Orthorhombic MnPbBi from first principles

The starting structure is that of TiSnSb (Fddd), with Ti replaced by Mn, Sb replaced by Bi, and Sn replaced by Pb.

VASP relaxed the atoms and the lattice in PBE, with PBE PAW potentials (Mn_pv, Pb_d, Bi), a 520 eV cutoff, Gaussian smearing of 0.1 eV and 5×5×5 k-points along the computed cell's own vectors. The spins are collinear and spin–orbit coupling is left out, so no moment has an orbital part. An atom's moment is the part within a sphere round it, so the atoms' moments needn't add up to the cell's. In a test, such moments on V to Ni lay typically 0.2 to 0.4 μB from measured ordered moments. In a test, a search of spin orders like the one below ended with antiparallel spins for three in four known antiferromagnets, and with parallel ones for seven in eight ferromagnets.

Computing times, on virtual CPUs of a shared Intel Xeon server
Method | k-points | Work | Runs | Total CPU time
PBE (VASP) | 5×5×5 | 1 cell of 12 atoms, relaxed | 6 | 2.8 h
A total includes any relaxation, mostly from another method's geometry, and further runs for band edges, spin states, other properties or references, whose cells and meshes can differ.

The PBE formation energy is against the pure elements, each relaxed by the same method, and has no fitted corrections. In a test on known compounds, such values lay typically 0.05 eV per atom from measured enthalpies, and over 0.18 in one case of ten.

The crystal is orthorhombic, Fddd (No. 70, origin choice 1), with a = 5.747 Å, b = 10.026 Å, c = 20.281 Å. These and the sites are of the conventional cell, and the computed one has 12 atoms.

Element | Site | Position | Spin moment in PBE (μB)
Mn | 16g | 0, 0, 0.1263 | 3.43
Pb | 16f | 0, 0.1662, 0 | −0.07
Bi | 16g | 0, 0, 0.4176 | −0.13

Net spin moment of the 12-atom cell: PBE gives 13.20 μB
Formation energy: PBE gives 0.205 eV/atom
Volume: PBE gives 24.34 Å³ per atom

In PBE the state given has parallel spins, and no gap or one of under 0.1 eV. Its spins started with sizes of 4 μB on Mn. The crystal was first relaxed from a start with parallel spins, and two other patterns of signs were then tried at that geometry. The first state is the one given. The nearest other had antiparallel spins that cancel, and lay 60 meV per atom of Mn above it. An order that wasn't tried may lie lower. The relaxation kept the symmetry of the atoms and their starting spins. Any distortions of under 0.02 Å were then averaged out.

As the formation energy is positive, the crystal is unstable against its elements in this method.